Relaxed structures: Pt2CuAl

One point defect at a time was put into Pt2CuAl: Cu vacancy; Pt-on-Cu antisite; Pt vacancy. The perfect cell has 32 atoms. Its lattice was held, and the atoms relaxed.

Pt2CuAl (I4/mmm), relaxed in PBEsol:
{"group": "I4/mmm", "cell": {"a": 3.976, "c": 6.892}, "sites": [["Al", "2b", 0, 0, 0.5], ["Cu", "2a", 0, 0, 0], ["Pt", "4d", 0, 0.5, 0.25]]}

A neutral Cu vacancy in Pt2CuAl (I4/mmm), 32-atom cell, relaxed in r2SCAN:
{"group": "I4/mmm", "cell": {"a": 8.012, "c": 13.717}, "sites": [["Al", "4d", 0, 0.5, 0.25], ["Al", "4e", 0, 0, 0.2483], ["Al", "8h", 0.2471, 0.2471, 0], ["Cu", "2b", 0, 0, 0.5], ["Cu", "4c", 0, 0.5, 0], ["Cu", "8f", 0.25, 0.25, 0.25], ["Pt", "16n", 0, 0.2481, 0.1232], ["Pt", "16n", 0, 0.2501, 0.3752]]}

A neutral Cu vacancy in Pt2CuAl (I4/mmm), 32-atom cell, relaxed in PBEsol:
{"group": "I4/mmm", "cell": {"a": 7.952, "c": 13.784}, "sites": [["Al", "4d", 0, 0.5, 0.25], ["Al", "4e", 0, 0, 0.2486], ["Al", "8h", 0.2467, 0.2467, 0], ["Cu", "2b", 0, 0, 0.5], ["Cu", "4c", 0, 0.5, 0], ["Cu", "8f", 0.25, 0.25, 0.25], ["Pt", "16n", 0, 0.2483, 0.1234], ["Pt", "16n", 0, 0.2501, 0.3753]]}

A neutral Pt-on-Cu antisite in Pt2CuAl (I4/mmm), 32-atom cell, relaxed in r2SCAN:
{"group": "I4/mmm", "cell": {"a": 8.012, "c": 13.717}, "sites": [["Al", "4d", 0, 0.5, 0.25], ["Al", "4e", 0, 0, 0.2526], ["Al", "8h", 0.2458, 0.2458, 0], ["Cu", "2b", 0, 0, 0.5], ["Cu", "4c", 0, 0.5, 0], ["Cu", "8f", 0.25, 0.25, 0.25], ["Pt", "2a", 0, 0, 0], ["Pt", "16n", 0, 0.2491, 0.3769], ["Pt", "16n", 0, 0.2539, 0.1307]]}

A neutral Pt-on-Cu antisite in Pt2CuAl (I4/mmm), 32-atom cell, relaxed in PBEsol:
{"group": "I4/mmm", "cell": {"a": 7.952, "c": 13.784}, "sites": [["Al", "4d", 0, 0.5, 0.25], ["Al", "4e", 0, 0, 0.2524], ["Al", "8h", 0.2462, 0.2462, 0], ["Cu", "2b", 0, 0, 0.5], ["Cu", "4c", 0, 0.5, 0], ["Cu", "8f", 0.25, 0.25, 0.25], ["Pt", "2a", 0, 0, 0], ["Pt", "16n", 0, 0.2492, 0.3767], ["Pt", "16n", 0, 0.2537, 0.1304]]}

A neutral Pt vacancy in Pt2CuAl (I4/mmm), 32-atom cell, relaxed in r2SCAN:
{"group": "I-4m2", "cell": {"a": 8.012, "c": 13.717}, "sites": [["Al", "8i", 0, 0.2487, 0.125], ["Al", "8i", 0, 0.2521, 0.6269], ["Cu", "8i", 0, 0.2498, 0.3745], ["Cu", "8i", 0, 0.26, 0.8712], ["Pt", "2a", 0, 0, 0], ["Pt", "2b", 0, 0, 0.5], ["Pt", "2c", 0, 0.5, 0.25], ["Pt", "4e", 0, 0, 0.248], ["Pt", "4f", 0, 0.5, 0.5009], ["Pt", "8g", 0.249, 0.249, 0], ["Pt", "8h", 0.2472, 0.2528, 0.75]]}

A neutral Pt vacancy in Pt2CuAl (I4/mmm), 32-atom cell, relaxed in PBEsol:
{"group": "I-4m2", "cell": {"a": 7.952, "c": 13.784}, "sites": [["Al", "8i", 0, 0.2487, 0.125], ["Al", "8i", 0, 0.2534, 0.6273], ["Cu", "8i", 0, 0.2495, 0.3745], ["Cu", "8i", 0, 0.2595, 0.8716], ["Pt", "2a", 0, 0, 0], ["Pt", "2b", 0, 0, 0.5], ["Pt", "2c", 0, 0.5, 0.25], ["Pt", "4e", 0, 0, 0.2482], ["Pt", "4f", 0, 0.5, 0.5004], ["Pt", "8g", 0.2492, 0.2492, 0], ["Pt", "8h", 0.2475, 0.2525, 0.75]]}
